Relaxed structures: CuAgZnSiSe4

In CuAgZnSiSe4, every Cu atom was replaced by Li or Au. Each began in the structure of CuAgZnSiSe4, and the atoms and the lattice relaxed within its symmetry.

CuAgZnSiSe4 (I-4), relaxed in r2SCAN-L (VASP):
{"group": "I-4", "cell": {"a": 5.602, "c": 11.675}, "sites": [["Ag", "2d", 0, 0.5, 0.75], ["Cu", "2c", 0, 0.5, 0.25], ["Se", "8g", 0.2193, 0.7491, 0.3832], ["Si", "2b", 0, 0, 0.5], ["Zn", "2a", 0, 0, 0]]}

CuAgZnSiSe4 (I-4), relaxed in HISS+SOC (our DFT code):
{"group": "I-4", "cell": {"a": 5.566, "c": 11.689}, "sites": [["Ag", "2d", 0, 0.5, 0.75], ["Cu", "2c", 0, 0.5, 0.25], ["Se", "8g", 0.2198, 0.7522, 0.3848], ["Si", "2b", 0, 0, 0.5], ["Zn", "2a", 0, 0, 0]]}

CuAgZnSiSe4 (I-4), relaxed in LDA (SIESTA):
{"group": "I-4", "cell": {"a": 5.552, "c": 11.431}, "sites": [["Ag", "2d", 0, 0.5, 0.75], ["Cu", "2c", 0, 0.5, 0.25], ["Se", "8g", 0.2235, 0.7477, 0.3805], ["Si", "2b", 0, 0, 0.5], ["Zn", "2a", 0, 0, 0]]}

LiAgZnSiSe4 (I-4), relaxed in PBEsol (our DFT code):
{"group": "I-4", "cell": {"a": 5.494, "c": 12.048}, "sites": [["Ag", "2d", 0, 0.5, 0.75], ["Li", "2c", 0, 0.5, 0.25], ["Se", "8g", 0.2278, 0.7555, 0.3858], ["Si", "2b", 0, 0, 0.5], ["Zn", "2a", 0, 0, 0]]}

LiAgZnSiSe4 (I-4), relaxed in r2SCAN (our DFT code):
{"group": "I-4", "cell": {"a": 5.53, "c": 12.173}, "sites": [["Ag", "2d", 0, 0.5, 0.75], ["Li", "2c", 0, 0.5, 0.25], ["Se", "8g", 0.2255, 0.7561, 0.3874], ["Si", "2b", 0, 0, 0.5], ["Zn", "2a", 0, 0, 0]]}

LiAgZnSiSe4 (I-4), relaxed in r2SCAN-L (VASP):
{"group": "I-4", "cell": {"a": 5.538, "c": 12.181}, "sites": [["Ag", "2d", 0, 0.5, 0.75], ["Li", "2c", 0, 0.5, 0.25], ["Se", "8g", 0.2232, 0.7546, 0.3872], ["Si", "2b", 0, 0, 0.5], ["Zn", "2a", 0, 0, 0]]}

LiAgZnSiSe4 (I-4), relaxed in HISS+SOC (our DFT code):
{"group": "I-4", "cell": {"a": 5.519, "c": 12.163}, "sites": [["Ag", "2d", 0, 0.5, 0.75], ["Li", "2c", 0, 0.5, 0.25], ["Se", "8g", 0.2238, 0.7569, 0.3883], ["Si", "2b", 0, 0, 0.5], ["Zn", "2a", 0, 0, 0]]}

LiAgZnSiSe4 (I-4), relaxed in LDA (SIESTA):
{"group": "I-4", "cell": {"a": 5.479, "c": 11.939}, "sites": [["Ag", "2d", 0, 0.5, 0.75], ["Li", "2c", 0, 0.5, 0.25], ["Se", "8g", 0.2265, 0.7527, 0.3843], ["Si", "2b", 0, 0, 0.5], ["Zn", "2a", 0, 0, 0]]}

AgAuZnSiSe4 (I-4), unstable to distortion according to a learned potential, relaxed in r2SCAN-L (VASP):
{"group": "I-4", "cell": {"a": 5.57, "c": 12.556}, "sites": [["Ag", "2d", 0, 0.5, 0.75], ["Au", "2c", 0, 0.5, 0.25], ["Se", "8g", 0.2342, 0.7633, 0.3908], ["Si", "2b", 0, 0, 0.5], ["Zn", "2a", 0, 0, 0]]}

AgAuZnSiSe4 (I-4), unstable to distortion according to a learned potential, relaxed in HISS+SOC (our DFT code):
{"group": "I-4", "cell": {"a": 5.579, "c": 12.237}, "sites": [["Ag", "2d", 0, 0.5, 0.75], ["Au", "2c", 0, 0.5, 0.25], ["Se", "8g", 0.2311, 0.7626, 0.3902], ["Si", "2b", 0, 0, 0.5], ["Zn", "2a", 0, 0, 0]]}

AgAuZnSiSe4 (I-4), unstable to distortion according to a learned potential, relaxed in LDA (SIESTA):
{"group": "I-4", "cell": {"a": 5.539, "c": 12.184}, "sites": [["Ag", "2d", 0, 0.5, 0.75], ["Au", "2c", 0, 0.5, 0.25], ["Se", "8g", 0.2381, 0.7618, 0.3874], ["Si", "2b", 0, 0, 0.5], ["Zn", "2a", 0, 0, 0]]}
